Relaxed structures: CaMgC2O6

In CaMgC2O6, one C atom in 8 was replaced by B, Al or Ga. All runs used one cell of 40 atoms, in which the atoms and the lattice relaxed.

B substituting for C in CaMgC2O6 (R-3), 1 in 8, spin-polarized, relaxed in r2SCAN (VASP):
{"group": "R3", "cell": {"a": 9.643, "c": 15.968}, "sites": [["B", "3a", 0, 0, 0.7564], ["C", "3a", 0, 0, 0.2428], ["C", "9b", 0.0003, 0.5027, 0.2424], ["C", "9b", 0.0008, 0.5043, 0.7582], ["Ca", "3a", 0, 0, 0.9995], ["Ca", "9b", 0.0027, 0.4993, 0.999], ["Mg", "3a", 0, 0, 0.5], ["Mg", "9b", 0.1633, 0.334, 0.8337], ["O", "9b", 0.0167, 0.6454, 0.757], ["O", "9b", 0.0197, 0.1495, 0.7547], ["O", "9b", 0.0294, 0.2075, 0.0915], ["O", "9b", 0.0397, 0.8481, 0.5757], ["O", "9b", 0.0446, 0.3503, 0.5773], ["O", "9b", 0.1432, 0.1215, 0.2442], ["O", "9b", 0.1471, 0.6896, 0.5772], ["O", "9b", 0.1866, 0.4739, 0.0897]]}

B substituting for C in CaMgC2O6 (R-3), 1 in 8, spin-polarized, relaxed in PBEsol (VASP):
{"group": "R3", "cell": {"a": 9.642, "c": 15.934}, "sites": [["B", "3a", 0, 0, 0.7564], ["C", "3a", 0, 0, 0.2432], ["C", "9b", 0.0003, 0.5022, 0.2427], ["C", "9b", 0.0008, 0.5037, 0.7577], ["Ca", "3a", 0, 0, 0.9991], ["Ca", "9b", 0, 0.4982, 0.9992], ["Mg", "3a", 0, 0, 0.4997], ["Mg", "9b", 0.0001, 0.4966, 0.5002], ["O", "9b", 0.0147, 0.6443, 0.7568], ["O", "9b", 0.0181, 0.1497, 0.7546], ["O", "9b", 0.0293, 0.2061, 0.0911], ["O", "9b", 0.0392, 0.8475, 0.5755], ["O", "9b", 0.0431, 0.3492, 0.5777], ["O", "9b", 0.1425, 0.1237, 0.2444], ["O", "9b", 0.1485, 0.6901, 0.5779], ["O", "9b", 0.1843, 0.4734, 0.0892]]}

Al substituting for C in CaMgC2O6 (R-3), 1 in 8, spin-polarized, relaxed in r2SCAN (VASP):
{"group": "R3", "cell": {"a": 9.685, "c": 16.03}, "sites": [["Al", "3a", 0, 0, 0.8008], ["C", "3a", 0, 0, 0.2469], ["C", "9b", 0.0005, 0.5033, 0.7577], ["C", "9b", 0.1636, 0.3433, 0.5703], ["Ca", "3a", 0, 0, 0.0047], ["Ca", "9b", 0.1718, 0.3499, 0.3358], ["Mg", "3a", 0, 0, 0.4968], ["Mg", "9b", 0.1751, 0.3508, 0.8322], ["O", "9b", 0.0129, 0.642, 0.7541], ["O", "9b", 0.0331, 0.203, 0.0923], ["O", "9b", 0.0344, 0.1766, 0.7562], ["O", "9b", 0.0385, 0.355, 0.5784], ["O", "9b", 0.0511, 0.8442, 0.5719], ["O", "9b", 0.1382, 0.1283, 0.2471], ["O", "9b", 0.1724, 0.6972, 0.5627], ["O", "9b", 0.1798, 0.4706, 0.0914]]}

Al substituting for C in CaMgC2O6 (R-3), 1 in 8, spin-polarized, relaxed in PBEsol (VASP):
{"group": "R3", "cell": {"a": 9.685, "c": 15.99}, "sites": [["Al", "3a", 0, 0, 0.8009], ["C", "3a", 0, 0, 0.2473], ["C", "9b", 0.0003, 0.5034, 0.7573], ["C", "9b", 0.1637, 0.3432, 0.5705], ["Ca", "3a", 0, 0, 0.0047], ["Ca", "9b", 0.172, 0.3509, 0.336], ["Mg", "3a", 0, 0, 0.497], ["Mg", "9b", 0.175, 0.351, 0.8323], ["O", "9b", 0.0108, 0.6417, 0.7541], ["O", "9b", 0.0333, 0.1772, 0.7558], ["O", "9b", 0.0338, 0.2019, 0.0917], ["O", "9b", 0.0375, 0.3537, 0.5786], ["O", "9b", 0.05, 0.843, 0.5722], ["O", "9b", 0.1378, 0.1295, 0.2475], ["O", "9b", 0.1732, 0.6972, 0.5629], ["O", "9b", 0.1784, 0.4703, 0.0913]]}

Ga substituting for C in CaMgC2O6 (R-3), 1 in 8, spin-polarized, relaxed in r2SCAN (VASP):
{"group": "R3", "cell": {"a": 9.754, "c": 15.936}, "sites": [["C", "3a", 0, 0, 0.2416], ["C", "9b", 0.0002, 0.5095, 0.244], ["C", "9b", 0.0023, 0.5202, 0.7592], ["Ca", "3a", 0, 0, 0.9987], ["Ca", "9b", 0.0309, 0.5086, 0.9969], ["Ga", "3a", 0, 0, 0.7462], ["Mg", "3a", 0, 0, 0.5058], ["Mg", "9b", 0.0007, 0.4843, 0.4987], ["O", "9b", 0.0052, 0.6955, 0.0896], ["O", "9b", 0.0317, 0.8374, 0.5784], ["O", "9b", 0.0443, 0.2095, 0.0946], ["O", "9b", 0.0513, 0.3471, 0.5792], ["O", "9b", 0.1444, 0.6851, 0.5766], ["O", "9b", 0.1494, 0.1003, 0.2448], ["O", "9b", 0.1538, 0.486, 0.4176], ["O", "9b", 0.1932, 0.0672, 0.423]]}

Ga substituting for C in CaMgC2O6 (R-3), 1 in 8, spin-polarized, relaxed in PBEsol (VASP):
{"group": "R3", "cell": {"a": 9.753, "c": 15.911}, "sites": [["C", "3a", 0, 0, 0.242], ["C", "9b", 0.0001, 0.5089, 0.2441], ["C", "9b", 0.002, 0.5192, 0.7587], ["Ca", "3a", 0, 0, 0.9984], ["Ca", "9b", 0.0279, 0.5067, 0.9971], ["Ga", "3a", 0, 0, 0.7483], ["Mg", "3a", 0, 0, 0.5059], ["Mg", "9b", 0.0006, 0.4851, 0.499], ["O", "9b", 0.0064, 0.6949, 0.0894], ["O", "9b", 0.0311, 0.8364, 0.5781], ["O", "9b", 0.0439, 0.2084, 0.0938], ["O", "9b", 0.0496, 0.3456, 0.5794], ["O", "9b", 0.1465, 0.686, 0.5769], ["O", "9b", 0.149, 0.1035, 0.245], ["O", "9b", 0.1538, 0.4859, 0.4178], ["O", "9b", 0.1932, 0.0651, 0.4226]]}
